Relaxed structures from a DFT study of Y on Si's site in ZrSiO4 (I41/amd)

They can include metastable forms and reference structures, such as a clean host or a free molecule. Learned potentials proposed many of the starting structures, and made any amorphous part.

A periodic cell (O64Si15YZr16, charge +1), relaxed in HSE06:
96
Lattice="6.6226 -6.6226 5.988 6.6226 6.6226 5.988 -6.6226 -6.6226 5.988" pbc="T T T"
O -1.24 -1.734 2.707
O 1.193 -1.615 2.704
O 1.47 1.235 3.736
Si -0.026 -1.679 3.782
Zr 3.443 1.567 3.92
O 3.286 -2.92 4.155
O 3.389 -0.514 4.167
O -0.004 -2.922 4.826
O -0.093 -0.525 4.924
Zr -0.005 -4.974 5.24
Si 3.26 -1.705 5.238
O 4.438 -5.068 5.549
O -2.221 -4.952 5.653
O 2.043 -4.969 5.651
O 4.641 1.636 5.734
O 2.211 1.703 5.858
O -4.81 -4.989 6.063
O 2.047 -1.689 6.322
O 4.451 -1.563 6.308
Zr 6.529 -1.528 6.554
Si 3.287 -4.992 6.694
O 6.171 -3.494 6.746
Si -3.354 -5.031 6.798
Zr -0.024 -1.673 6.792
Si 3.454 1.661 6.84
Zr 6.577 5.019 6.833
O -0.026 -6.16 7.129
O 6.688 0.51 7.131
O -0.018 -3.743 7.159
O 6.653 2.936 7.183
O 6.171 -6.015 7.638
O -3.206 -6.237 7.849
O 3.238 -6.206 7.771
O 3.353 -3.772 7.769
O -3.466 -3.813 7.903
O 3.383 0.441 7.894
O 3.453 2.879 7.893
Zr -3.313 -8.305 8.222
Zr 3.305 -8.282 8.231
Si 0.038 -4.956 8.228
Y 7.417 -4.207 8.205
Zr 3.285 -1.662 8.241
Si 6.643 1.693 8.232
O -1.214 -8.215 8.565
O 1.224 -8.147 8.564
O 7.775 -1.845 8.566
O 5.353 -1.556 8.622
O -1.225 -1.589 8.715
O 1.195 -1.593 8.712
O 5.567 -5.395 8.847
O -1.14 -4.912 9.335
O 1.284 -4.941 9.275
O 5.438 1.631 9.33
O 7.853 1.647 9.303
Si 0.007 -8.144 9.618
Zr 3.37 -5.013 9.63
Si 6.561 -1.697 9.673
Zr 3.339 1.647 9.725
Zr 9.92 1.632 9.67
Si -0.008 -1.548 9.813
O 3.326 -7.091 10.141
O 3.313 -2.882 10.111
O 9.853 -0.474 10.108
O 3.234 -9.527 10.179
O 9.952 -2.9 10.157
O 3.242 -0.424 10.204
O 6.594 -3.102 10.493
O 0.048 -9.386 10.605
O -0.013 -6.956 10.726
O 6.647 -0.54 10.798
O 0.007 -2.795 10.854
O -0.031 -0.354 10.946
Zr -0.14 -11.403 11.164
Si 3.286 -8.302 11.235
Zr 0.108 -4.867 11.221
Si 3.28 -1.684 11.225
Si 9.917 -1.678 11.217
Zr 6.81 -5.095 11.288
O 4.616 -4.999 11.509
O 2.176 -4.96 11.596
O 4.539 -1.715 12.246
O 4.493 -8.357 12.341
O 2.066 -8.275 12.3
O 2.083 -1.655 12.341
O 8.693 -1.728 12.272
O 11.125 -1.636 12.312
Si 3.421 -4.977 12.64
Zr 6.615 -1.646 12.706
O 6.681 -3.724 13.121
O 6.686 -6.174 13.19
O 3.375 -6.194 13.736
O 3.378 -3.773 13.74
Zr 3.328 -8.266 14.221
Si 6.681 -4.919 14.224
O 5.42 -4.914 15.25
O 7.874 -4.92 15.333

A periodic cell (O64Si15YZr16, net moment 1 μB), relaxed in HSE06:
96
Lattice="6.6226 -6.6226 5.988 6.6226 6.6226 5.988 -6.6226 -6.6226 5.988" pbc="T T T"
O -1.215 -1.605 2.672
O 1.222 -1.598 2.693
Si -0.005 -1.638 3.747
Zr 3.317 1.618 3.868
O 3.351 -2.884 4.197
O 3.355 -0.465 4.181
O -0.004 -2.877 4.81
O -0.044 -0.488 4.882
Zr -0.001 -4.956 5.268
Si 3.325 -1.662 5.261
O -4.533 -5.009 5.638
O 4.504 -5.035 5.608
O 2.088 -4.973 5.695
O -2.102 -4.945 5.701
O 4.577 1.645 5.717
O 2.136 1.654 5.834
O 2.101 -1.673 6.325
O 4.528 -1.566 6.34
O 6.522 -3.385 6.388
Si -3.341 -4.998 6.749
Si 3.334 -4.987 6.741
Zr -0.012 -1.694 6.712
Zr 6.622 5.082 6.721
Zr 6.596 -1.396 6.78
Si 3.381 1.654 6.825
O 6.625 -6.139 6.949
O -0.009 -6.191 7.144
O 0.002 -3.772 7.156
O 6.635 0.569 7.221
O 6.626 2.973 7.19
O -3.307 -6.21 7.816
O 3.335 -6.188 7.827
O -3.518 -3.782 7.821
O 3.421 -3.751 7.79
O 3.411 0.427 7.884
O 3.39 2.879 7.883
Zr -3.324 -8.274 8.245
Zr 3.332 -8.264 8.244
Si 0.008 -4.989 8.238
Y 6.771 -4.452 8.187
Zr 3.289 -1.672 8.245
Si 6.622 1.798 8.284
O -1.219 -8.224 8.62
O 1.226 -8.17 8.602
O 7.789 -1.821 8.639
O -1.236 -1.735 8.625
O 1.211 -1.72 8.62
O 5.419 -1.731 8.657
O -1.207 -4.973 9.31
O 1.222 -4.981 9.31
O 5.414 1.707 9.36
O 7.833 1.715 9.356
O 5.34 -4.972 9.549
O 7.977 -5.155 9.639
Si 0.011 -8.217 9.656
Si -0.009 -1.738 9.678
Zr 3.365 -4.984 9.802
Si 6.611 -1.669 9.764
Zr 9.914 1.645 9.758
Zr 3.321 1.656 9.769
O 9.884 -0.474 10.139
O 3.263 -9.492 10.174
O 3.3 -7.071 10.174
O 3.279 -2.878 10.157
O 9.96 -2.89 10.163
O 3.329 -0.457 10.165
O 0.134 -9.663 10.404
O -0.012 -0.513 10.711
O -0.02 -7.103 10.827
O -0.001 -2.904 10.791
O 6.637 -2.897 10.807
O 6.635 -0.436 10.79
Zr -0.014 -11.72 11.082
Si 3.273 -8.28 11.247
Zr 0.018 -4.899 11.216
Si 3.308 -1.671 11.238
Si 9.932 -1.674 11.233
Zr 6.628 -5.034 11.292
O 2.066 -4.969 11.685
O 4.503 -4.996 11.777
O 4.483 -8.328 12.332
O 2.054 -8.207 12.315
O 2.094 -1.657 12.312
O 4.533 -1.689 12.298
O 8.72 -1.685 12.306
O 11.152 -1.645 12.298
Zr 6.626 -1.665 12.714
Si 3.263 -4.979 12.786
O 6.61 -6.237 13.149
O 6.626 -3.756 13.178
O 3.217 -6.206 13.848
O 3.264 -3.757 13.853
Zr 3.312 -8.301 14.227
Si 6.625 -5.01 14.197
O 5.383 -5.06 15.238
O 7.864 -5.087 15.236

A periodic cell (O64Si15YZr16, charge -1), relaxed in HSE06:
96
Lattice="6.6226 -6.6226 5.988 6.6226 6.6226 5.988 -6.6226 -6.6226 5.988" pbc="T T T"
O -1.203 -1.608 2.655
O 1.235 -1.593 2.705
Si -0.006 -1.647 3.745
O 1.448 1.272 3.798
Zr 3.378 1.615 3.92
O 3.319 -2.899 4.186
O 3.417 -0.482 4.156
O -0.006 -2.898 4.791
O -0.102 -0.507 4.9
Zr -0.002 -4.971 5.239
Si 3.299 -1.668 5.238
O 4.459 -5.066 5.573
O 2.07 -4.974 5.686
O -4.567 -4.927 5.689
O -2.115 -4.929 5.695
O 4.594 1.642 5.732
O 2.153 1.755 5.89
O 2.068 -1.647 6.289
O 4.483 -1.551 6.322
Zr 6.579 -1.596 6.566
Si 3.321 -4.972 6.73
O 6.234 -3.526 6.693
Zr -0.017 -1.689 6.727
Zr 6.624 5.074 6.698
Si -3.34 -4.993 6.753
Si 3.407 1.683 6.849
O 6.638 -6.185 6.937
O -0.007 -6.174 7.126
O 0.002 -3.761 7.139
O 6.649 0.462 7.173
O 6.639 2.903 7.176
O -3.312 -6.229 7.785
O 3.367 -6.169 7.821
O 3.373 -3.732 7.77
O -3.549 -3.816 7.87
O 3.371 0.454 7.898
O 3.449 2.903 7.904
Zr -3.308 -8.28 8.232
Zr 3.343 -8.246 8.233
Si 0.033 -4.971 8.229
Y 7.043 -4.584 8.221
Zr 3.31 -1.653 8.234
Si 6.62 1.684 8.236
O -1.202 -8.22 8.569
O 1.247 -8.147 8.567
O 7.774 -1.898 8.599
O -1.244 -1.72 8.629
O 1.205 -1.696 8.618
O 5.361 -1.647 8.681
O 1.252 -4.952 9.288
O -1.189 -4.944 9.294
O 5.417 1.647 9.339
O 7.83 1.659 9.326
O 5.422 -4.937 9.516
Si 0.025 -8.188 9.621
Si -0.012 -1.684 9.688
Si 6.596 -1.686 9.713
Zr 9.9 1.639 9.735
Zr 3.433 -4.963 9.76
Zr 3.313 1.671 9.773
O 3.292 -2.866 10.14
O 9.864 -0.479 10.112
O 3.292 -9.477 10.157
O 3.337 -7.056 10.17
O 9.963 -2.889 10.163
O 3.275 -0.427 10.186
O 0.089 -9.442 10.581
O -0.012 -7.001 10.737
O -0.02 -0.44 10.694
O 0.007 -2.867 10.793
O 6.659 -2.903 10.789
O 6.663 -0.457 10.768
Zr -0.069 -11.564 11.138
Si 3.299 -8.275 11.233
Zr 0.06 -4.916 11.227
Si 3.303 -1.664 11.226
Si 9.936 -1.666 11.22
Zr 6.653 -5.029 11.31
O 2.105 -4.96 11.657
O 4.53 -4.989 11.752
O 4.487 -8.348 12.34
O 2.077 -8.25 12.291
O 2.1 -1.681 12.312
O 4.538 -1.686 12.269
O 8.736 -1.671 12.299
O 11.155 -1.635 12.281
Zr 6.637 -1.654 12.681
Si 3.287 -4.98 12.762
O 6.626 -6.206 13.184
O 6.625 -3.733 13.168
O 3.25 -6.211 13.821
O 3.277 -3.763 13.832
Zr 3.282 -8.307 14.221
Si 6.632 -4.96 14.219
O 5.384 -4.968 15.254
O 7.857 -4.964 15.275

A periodic cell (O64Si15YZr16, net moment 1 μB), relaxed in HSE06:
96
Lattice="6.6226 -6.6226 5.988 6.6226 6.6226 5.988 -6.6226 -6.6226 5.988" pbc="T T T"
O -1.217 -1.631 2.652
O 1.222 -1.543 2.693
Si -0.017 -1.633 3.74
Zr 3.576 1.632 3.716
O 3.413 -0.44 4.139
O 1.586 1.52 4.086
O 3.298 -2.867 4.159
O -0.001 -2.88 4.786
O -0.076 -0.467 4.875
Zr 0.016 -4.966 5.215
Si 3.309 -1.64 5.221
O 4.48 -5.018 5.593
O 4.498 1.635 5.649
O -2.092 -4.955 5.68
O 2.092 -4.969 5.672
O -4.558 -4.94 5.677
O 1.939 1.819 6.046
O 2.084 -1.612 6.281
O 4.504 -1.604 6.303
Zr 6.585 -1.646 6.617
Si -3.321 -4.977 6.708
Si 3.333 -4.969 6.733
Zr -0.008 -1.673 6.711
Zr 6.609 5.028 6.669
O 6.41 -3.607 6.827
Si 3.374 1.672 6.811
O 6.623 -6.243 6.921
O 0.055 -6.174 7.111
O 0.06 -3.755 7.115
O 6.623 0.452 7.159
O 6.613 2.88 7.16
O -3.385 -6.17 7.813
O 3.374 -6.177 7.81
O -3.475 -3.8 7.837
O 3.378 -3.74 7.785
O 3.365 0.442 7.848
O 3.426 2.886 7.866
Zr -3.319 -8.298 8.226
Zr 3.331 -8.254 8.225
Si 0.146 -4.965 8.187
Zr 3.316 -1.662 8.222
Si 6.605 1.667 8.232
Y 7.164 -4.793 8.273
O -1.221 -8.184 8.587
O 1.23 -8.199 8.589
O 7.805 -1.875 8.642
O -1.237 -1.745 8.61
O 1.214 -1.701 8.604
O 5.382 -1.636 8.653
O -1.086 -4.955 9.248
O 1.322 -4.96 9.282
O 5.402 1.648 9.327
O 7.823 1.66 9.313
O 5.466 -4.955 9.52
Si 0.005 -8.209 9.647
Zr 3.445 -4.963 9.744
Si -0.008 -1.702 9.671
Si 6.594 -1.683 9.72
Zr 3.303 1.664 9.741
Zr 9.901 1.645 9.754
O 3.32 -2.868 10.143
O 10.002 -2.911 10.144
O 9.881 -0.483 10.122
O 3.285 -9.49 10.152
O 3.331 -7.056 10.159
O 3.274 -0.427 10.162
O 0.01 -9.455 10.638
O -0.022 -0.461 10.681
O -0.005 -7.012 10.755
O 0.003 -2.898 10.772
O 6.586 -2.874 10.831
O 6.654 -0.445 10.768
Zr -0.07 -11.585 11.159
Si 3.295 -8.277 11.224
Zr 0.076 -4.946 11.239
Si 3.3 -1.655 11.219
Si 9.934 -1.691 11.211
Zr 6.499 -4.98 11.371
O 2.07 -4.962 11.666
O 4.462 -4.975 11.743
O 2.079 -8.253 12.296
O 4.494 -8.329 12.32
O 2.094 -1.687 12.302
O 8.724 -1.697 12.287
O 11.145 -1.66 12.281
O 4.515 -1.631 12.292
Zr 6.628 -1.645 12.692
Si 3.237 -4.973 12.777
O 6.542 -6.204 13.204
O 6.511 -3.723 13.208
O 3.239 -6.2 13.83
O 3.257 -3.754 13.836
Zr 3.292 -8.277 14.217
Si 6.591 -4.963 14.246
O 5.359 -4.977 15.292
O 7.842 -4.959 15.268

A periodic cell (O64Si15YZr16, charge +3), relaxed in DD-RSH-CAM:
96
Lattice="6.6226 -6.6226 5.988 6.6226 6.6226 5.988 -6.6226 -6.6226 5.988" pbc="T T T"
O -1.192 -1.601 2.611
O 1.191 -1.615 2.628
O 1.428 1.381 3.622
Si -0.008 -1.632 3.726
Zr 3.452 1.512 3.916
O 3.288 -2.936 4.155
O 3.372 -0.537 4.185
O -0.013 -2.871 4.774
O -0.055 -0.47 4.843
Zr 0.006 -4.956 5.247
Si 3.283 -1.741 5.24
O 4.44 -5.128 5.528
O -2.24 -5 5.608
O 2.055 -5.001 5.643
O 4.633 1.611 5.715
O 2.215 1.634 5.798
O -4.842 -4.983 6.146
O 2.079 -1.694 6.315
O 4.496 -1.676 6.308
Si 3.286 -5.017 6.69
Zr -0.004 -1.661 6.718
Zr 6.506 -1.422 6.655
Zr 6.622 4.808 6.75
Si -3.322 -5.075 6.778
Si 3.434 1.637 6.807
O 5.968 -3.985 7.006
O -0.024 -6.173 7.144
O -0.038 -3.755 7.134
O 6.676 0.493 7.128
O 6.658 2.853 7.146
O 3.282 -3.788 7.747
O -3.201 -6.256 7.847
O 3.307 -6.198 7.803
O 5.838 -5.145 7.869
O -3.328 -3.822 7.851
O 3.411 0.422 7.862
O 3.44 2.854 7.855
Zr -3.291 -8.328 8.215
Zr 3.299 -8.285 8.23
Si 0.007 -4.961 8.208
Y 7.75 -3.922 8.162
Zr 3.272 -1.695 8.241
Si 6.656 1.666 8.241
O -1.196 -8.314 8.631
O 1.209 -8.284 8.65
O 7.767 -1.735 8.592
O 5.394 -1.584 8.616
O -1.19 -1.602 8.691
O 1.207 -1.61 8.679
O 5.425 -4.798 9.119
O -1.152 -4.95 9.33
O 1.231 -4.954 9.272
O 5.452 1.645 9.305
O 7.855 1.637 9.291
Si -0.002 -8.277 9.709
Zr 3.289 -4.988 9.68
Si 6.565 -1.622 9.726
Zr 3.384 1.635 9.672
Zr 9.906 1.62 9.676
Si 0.022 -1.599 9.77
O 3.304 -2.866 10.109
O 9.898 -2.908 10.131
O 9.895 -0.495 10.1
O 3.275 -9.54 10.166
O 3.286 -7.111 10.157
O 3.256 -0.435 10.184
O 6.676 -2.928 10.661
O -0.035 -9.452 10.837
O -0.014 -7.037 10.768
O 0.025 -2.848 10.803
O 6.615 -0.45 10.808
O -0.002 -0.421 10.918
Zr -0.124 -11.546 11.033
Si 3.267 -8.328 11.236
Zr 6.781 -5.027 11.243
Zr 0.09 -4.926 11.161
Si 3.305 -1.677 11.22
Si 9.919 -1.696 11.209
O 4.585 -4.979 11.536
O 2.149 -4.971 11.608
O 2.045 -8.381 12.323
O 4.487 -8.308 12.32
O 2.099 -1.687 12.309
O 4.538 -1.706 12.267
O 8.726 -1.677 12.304
O 11.152 -1.68 12.269
Si 3.398 -4.972 12.648
Zr 6.629 -1.662 12.717
O 6.688 -6.186 13.134
O 6.7 -3.755 13.1
O 3.356 -6.189 13.734
O 3.357 -3.788 13.751
Zr 3.421 -8.217 14.223
Si 6.692 -4.955 14.169
O 5.445 -4.957 15.214
O 7.855 -4.947 15.316

A periodic cell (O64Si15YZr16, charge +2, net moment 1 μB), relaxed in DD-RSH-CAM:
96
Lattice="6.6226 -6.6226 5.988 6.6226 6.6226 5.988 -6.6226 -6.6226 5.988" pbc="T T T"
O -1.2 -1.673 2.643
O 1.18 -1.609 2.639
Si -0.01 -1.666 3.746
O 1.423 1.3 3.691
Zr 3.428 1.532 3.919
O 3.284 -2.921 4.147
O 3.355 -0.53 4.167
O 0.002 -2.904 4.786
O -0.071 -0.507 4.875
Zr 0.018 -4.958 5.237
Si 3.255 -1.722 5.232
O 4.478 -5.077 5.586
O -2.245 -4.963 5.63
O 2.078 -4.975 5.654
O 4.622 1.62 5.719
O 2.208 1.658 5.837
O -4.832 -5.025 6.112
O 2.058 -1.7 6.32
O 4.453 -1.615 6.29
Zr 6.507 -1.552 6.528
Si 3.307 -4.996 6.71
Si -3.35 -5.054 6.787
O 6.24 -3.567 6.752
Zr -0.013 -1.66 6.758
Si 3.439 1.645 6.823
Zr 6.618 4.815 6.75
O -0.028 -6.142 7.113
O -0.031 -3.741 7.143
O 6.668 0.458 7.125
O 6.659 2.844 7.16
O -3.216 -6.244 7.843
O 3.274 -6.191 7.803
O 3.346 -3.787 7.789
O -3.424 -3.816 7.873
O 3.406 0.434 7.877
O 3.456 2.862 7.867
O 5.898 -5.699 8.115
Zr -3.303 -8.313 8.206
Zr 3.312 -8.277 8.219
Si -0.005 -4.95 8.208
Y 7.583 -4.01 8.215
Zr 3.289 -1.68 8.241
Si 6.66 1.621 8.232
O -1.204 -8.212 8.545
O 1.22 -8.157 8.552
O 7.791 -1.777 8.588
O 5.371 -1.603 8.625
O -1.2 -1.592 8.702
O 1.197 -1.597 8.698
O 5.452 -5.164 9.196
O 1.217 -4.95 9.273
O -1.171 -4.935 9.316
O 5.461 1.621 9.318
O 7.86 1.616 9.297
Si 0.006 -8.161 9.592
Zr 3.248 -4.996 9.7
Si 6.57 -1.648 9.686
Zr 3.379 1.64 9.691
Zr 9.928 1.626 9.691
Si 0.007 -1.563 9.796
O 3.31 -7.102 10.146
O 3.297 -2.876 10.115
O 9.941 -2.902 10.143
O 9.901 -0.484 10.111
O 3.263 -9.524 10.159
O 3.257 -0.436 10.186
O 0.023 -9.387 10.591
O 6.649 -3.004 10.568
O -0.021 -6.989 10.71
O 0.013 -2.834 10.819
O 6.638 -0.494 10.796
O -0.014 -0.405 10.954
Zr -0.104 -11.393 11.105
Si 3.286 -8.314 11.228
Zr 0.069 -4.925 11.195
Si 3.297 -1.68 11.214
Si 9.936 -1.689 11.207
Zr 6.783 -5.057 11.285
O 2.142 -4.974 11.617
O 4.57 -4.981 11.553
O 4.537 -1.711 12.241
O 2.07 -8.32 12.292
O 4.494 -8.333 12.327
O 2.101 -1.689 12.315
O 8.726 -1.701 12.271
O 11.147 -1.664 12.293
Si 3.389 -4.974 12.665
Zr 6.628 -1.637 12.681
O 6.692 -3.733 13.114
O 6.682 -6.166 13.169
O 3.357 -6.187 13.75
O 3.349 -3.783 13.759
Zr 3.376 -8.234 14.217
Si 6.688 -4.926 14.205
O 5.437 -4.926 15.236
O 7.875 -4.924 15.319

A periodic cell (O64Si15YZr16, charge +1), relaxed in DD-RSH-CAM:
96
Lattice="6.6226 -6.6226 5.988 6.6226 6.6226 5.988 -6.6226 -6.6226 5.988" pbc="T T T"
O -1.233 -1.733 2.71
O 1.182 -1.621 2.698
Si -0.023 -1.678 3.782
O 1.472 1.258 3.753
Zr 3.44 1.567 3.929
O 3.284 -2.907 4.151
O 3.381 -0.515 4.171
O -0.003 -2.915 4.825
O -0.076 -0.53 4.921
Zr 0.006 -4.966 5.239
Si 3.263 -1.702 5.237
O 4.434 -5.049 5.552
O -2.239 -4.95 5.655
O 2.052 -4.97 5.651
O 4.633 1.641 5.736
O 2.217 1.691 5.876
O -4.809 -4.994 6.06
O 2.061 -1.689 6.326
O 4.449 -1.575 6.304
Zr 6.529 -1.528 6.545
Si 3.289 -4.991 6.694
O 6.195 -3.49 6.729
Si -3.364 -5.028 6.799
Zr -0.019 -1.671 6.788
Si 3.457 1.659 6.845
Zr 6.576 5 6.83
O -0.021 -6.144 7.123
O 6.678 0.514 7.135
O -0.015 -3.746 7.159
O 6.651 2.924 7.185
O 6.161 -6.013 7.648
O -3.228 -6.231 7.845
O 3.239 -6.199 7.768
O 3.346 -3.784 7.775
O -3.475 -3.816 7.9
O 3.405 0.447 7.9
O 3.458 2.87 7.897
Zr -3.316 -8.298 8.219
Zr 3.309 -8.279 8.231
Si 0.035 -4.951 8.226
Y 7.394 -4.223 8.209
Zr 3.292 -1.664 8.246
Si 6.647 1.689 8.234
O -1.207 -8.194 8.559
O 1.216 -8.141 8.56
O 7.772 -1.846 8.57
O 5.36 -1.578 8.627
O -1.216 -1.596 8.71
O 1.187 -1.595 8.711
O 5.567 -5.402 8.841
O -1.136 -4.919 9.33
O 1.272 -4.944 9.274
O 5.453 1.636 9.336
O 7.85 1.646 9.303
Si 0.006 -8.142 9.613
Zr 3.353 -5.015 9.634
Si 6.565 -1.706 9.673
Zr 3.351 1.647 9.725
Zr 9.92 1.635 9.673
Si -0.009 -1.556 9.809
O 3.323 -7.099 10.136
O 3.309 -2.875 10.114
O 9.864 -0.48 10.11
O 3.239 -9.518 10.181
O 9.96 -2.891 10.162
O 3.248 -0.434 10.2
O 6.592 -3.104 10.491
O 0.038 -9.38 10.588
O -0.011 -6.964 10.723
O 6.646 -0.556 10.798
O 0.005 -2.794 10.853
O -0.035 -0.369 10.939
Zr -0.14 -11.4 11.154
Si 3.288 -8.299 11.234
Zr 0.104 -4.87 11.222
Si 3.282 -1.682 11.224
Si 9.919 -1.676 11.218
Zr 6.813 -5.096 11.298
O 4.601 -5.003 11.516
O 2.177 -4.964 11.597
O 4.53 -1.712 12.249
O 2.075 -8.265 12.294
O 4.486 -8.348 12.339
O 2.092 -1.658 12.337
O 8.701 -1.724 12.27
O 11.118 -1.641 12.316
Si 3.413 -4.978 12.643
Zr 6.615 -1.634 12.706
O 6.681 -3.729 13.123
O 6.684 -6.163 13.192
O 3.371 -6.185 13.741
O 3.376 -3.781 13.741
Zr 3.331 -8.263 14.222
Si 6.684 -4.917 14.224
O 5.431 -4.914 15.248
O 7.87 -4.919 15.33

A periodic cell (O64Si15YZr16, net moment 1 μB), relaxed in DD-RSH-CAM:
96
Lattice="6.6226 -6.6226 5.988 6.6226 6.6226 5.988 -6.6226 -6.6226 5.988" pbc="T T T"
O -1.21 -1.607 2.678
O 1.213 -1.602 2.687
Si -0.002 -1.638 3.746
Zr 3.306 1.625 3.869
O 3.348 -2.869 4.196
O 3.341 -0.463 4.186
O -0.002 -2.866 4.812
O -0.02 -0.487 4.872
Zr 0 -4.954 5.265
Si 3.329 -1.658 5.262
O -4.516 -5.012 5.635
O 4.501 -5.018 5.62
O -2.106 -4.957 5.696
O 2.097 -4.97 5.694
O 4.568 1.65 5.716
O 2.147 1.641 5.834
O 2.114 -1.675 6.328
O 4.528 -1.577 6.34
O 6.573 -3.386 6.381
Si -3.335 -4.994 6.749
Si 3.33 -4.986 6.744
Zr -0.007 -1.69 6.709
Zr 6.621 5.064 6.712
Zr 6.607 -1.42 6.785
Si 3.381 1.652 6.826
O 6.622 -6.161 6.919
O -0.008 -6.183 7.142
O 0 -3.779 7.155
O 6.63 0.563 7.218
O 6.624 2.956 7.19
O -3.325 -6.199 7.817
O 3.338 -6.184 7.824
O -3.471 -3.775 7.809
O 3.421 -3.761 7.798
O 3.414 0.434 7.885
O 3.383 2.87 7.883
Zr -3.33 -8.267 8.245
Zr 3.334 -8.263 8.244
Si 0.002 -4.988 8.236
Y 6.701 -4.499 8.17
Zr 3.29 -1.67 8.243
Si 6.623 1.782 8.28
O -1.216 -8.212 8.614
O 1.218 -8.175 8.598
O -1.222 -1.736 8.618
O 1.208 -1.727 8.617
O 7.791 -1.8 8.65
O 5.43 -1.74 8.66
O -1.201 -4.98 9.314
O 1.205 -4.985 9.313
O 5.423 1.706 9.357
O 7.826 1.711 9.353
Si 0.008 -8.204 9.641
O 7.965 -5.059 9.639
O 5.318 -4.978 9.588
Si -0.006 -1.743 9.672
Zr 3.349 -4.989 9.823
Si 6.615 -1.668 9.766
Zr 9.915 1.649 9.759
Zr 3.326 1.653 9.767
O 9.9 -0.475 10.147
O 3.266 -9.485 10.18
O 3.295 -7.079 10.172
O 3.282 -2.872 10.16
O 9.964 -2.88 10.166
O 3.327 -0.467 10.161
O 0.107 -9.669 10.369
O -0.009 -0.527 10.701
O -0.013 -7.129 10.83
O -0.001 -2.906 10.784
O 6.622 -2.875 10.822
O 6.631 -0.441 10.791
Zr -0.006 -11.732 11.074
Si 3.278 -8.277 11.249
Zr 0.011 -4.906 11.221
Si 3.306 -1.67 11.238
Si 9.935 -1.671 11.234
Zr 6.625 -5.026 11.297
O 2.065 -4.968 11.695
O 4.486 -4.993 11.791
O 4.487 -8.312 12.324
O 2.075 -8.2 12.323
O 2.098 -1.661 12.307
O 4.52 -1.68 12.301
O 8.727 -1.68 12.303
O 11.145 -1.651 12.302
Zr 6.624 -1.662 12.711
Si 3.255 -4.976 12.798
O 6.613 -6.23 13.145
O 6.626 -3.767 13.179
O 3.22 -6.194 13.86
O 3.259 -3.759 13.859
Zr 3.319 -8.299 14.227
Si 6.624 -5.014 14.196
O 5.394 -5.061 15.243
O 7.855 -5.084 15.236

A periodic cell (O64Si15YZr16, net moment 1 μB), relaxed in DD-RSH-CAM:
96
Lattice="6.6226 -6.6226 5.988 6.6226 6.6226 5.988 -6.6226 -6.6226 5.988" pbc="T T T"
O -1.212 -1.629 2.657
O 1.21 -1.543 2.685
Si -0.016 -1.634 3.738
Zr 3.553 1.643 3.701
O 3.401 -0.439 4.141
O 3.298 -2.851 4.154
O 0.001 -2.87 4.786
O -0.053 -0.466 4.865
Zr 0.017 -4.965 5.216
Si 3.315 -1.636 5.22
O 4.482 -4.988 5.605
O 4.472 1.644 5.642
O -4.532 -4.961 5.654
O -2.093 -4.956 5.679
O 2.103 -4.966 5.671
O 1.935 1.794 6.088
O 2.101 -1.616 6.284
O 4.508 -1.62 6.298
Zr 6.597 -1.659 6.614
Zr 6.607 5.007 6.646
Si -3.32 -4.973 6.705
Si 3.333 -4.966 6.734
Zr -0.002 -1.673 6.708
O 6.516 -3.617 6.825
Si 3.391 1.67 6.827
O 6.608 -6.272 6.878
O 0.054 -6.165 7.112
O 0.057 -3.762 7.115
O 6.616 0.456 7.156
O 6.609 2.864 7.157
O -3.391 -6.158 7.809
O 3.366 -6.171 7.806
O -3.454 -3.798 7.823
O 3.37 -3.751 7.794
O 3.377 0.446 7.854
O 3.42 2.877 7.874
Zr -3.323 -8.293 8.225
Zr 3.331 -8.252 8.226
Si 0.129 -4.964 8.189
Zr 3.326 -1.669 8.223
Si 6.607 1.66 8.232
Y 7.103 -4.885 8.289
O -1.216 -8.178 8.583
O 1.22 -8.203 8.586
O -1.224 -1.744 8.598
O 1.211 -1.708 8.597
O 7.815 -1.817 8.656
O 5.395 -1.66 8.654
O -1.089 -4.958 9.253
O 1.304 -4.962 9.278
O 5.411 1.65 9.325
O 7.815 1.659 9.314
Si 0.001 -8.207 9.643
O 5.434 -4.963 9.551
Si -0.005 -1.709 9.66
Si 6.6 -1.678 9.722
Zr 3.413 -4.965 9.757
Zr 3.307 1.661 9.752
Zr 9.903 1.651 9.759
O 8.209 -5.035 10.085
O 3.313 -2.865 10.149
O 10.012 -2.891 10.138
O 9.902 -0.479 10.131
O 3.291 -9.482 10.154
O 3.322 -7.063 10.156
O 3.288 -0.442 10.156
O -0.008 -9.441 10.636
O -0.021 -0.479 10.665
O -0.001 -7.019 10.752
O 0.002 -2.9 10.762
O 6.585 -2.86 10.834
O 6.639 -0.448 10.773
Zr -0.056 -11.585 11.158
Si 3.3 -8.275 11.223
Zr 0.073 -4.953 11.238
Si 3.301 -1.656 11.219
Si 9.938 -1.685 11.209
Zr 6.492 -4.972 11.383
O 2.068 -4.964 11.674
O 4.448 -4.974 11.754
O 4.495 -8.31 12.312
O 2.092 -8.245 12.292
O 2.099 -1.685 12.297
O 8.732 -1.694 12.281
O 11.138 -1.67 12.284
O 4.506 -1.636 12.295
Zr 6.626 -1.639 12.69
Si 3.231 -4.97 12.784
O 6.54 -6.194 13.202
O 6.513 -3.731 13.208
O 3.238 -6.187 13.837
O 3.249 -3.756 13.839
Zr 3.292 -8.271 14.217
Si 6.583 -4.963 14.247
O 5.365 -4.975 15.296
O 7.829 -4.96 15.266
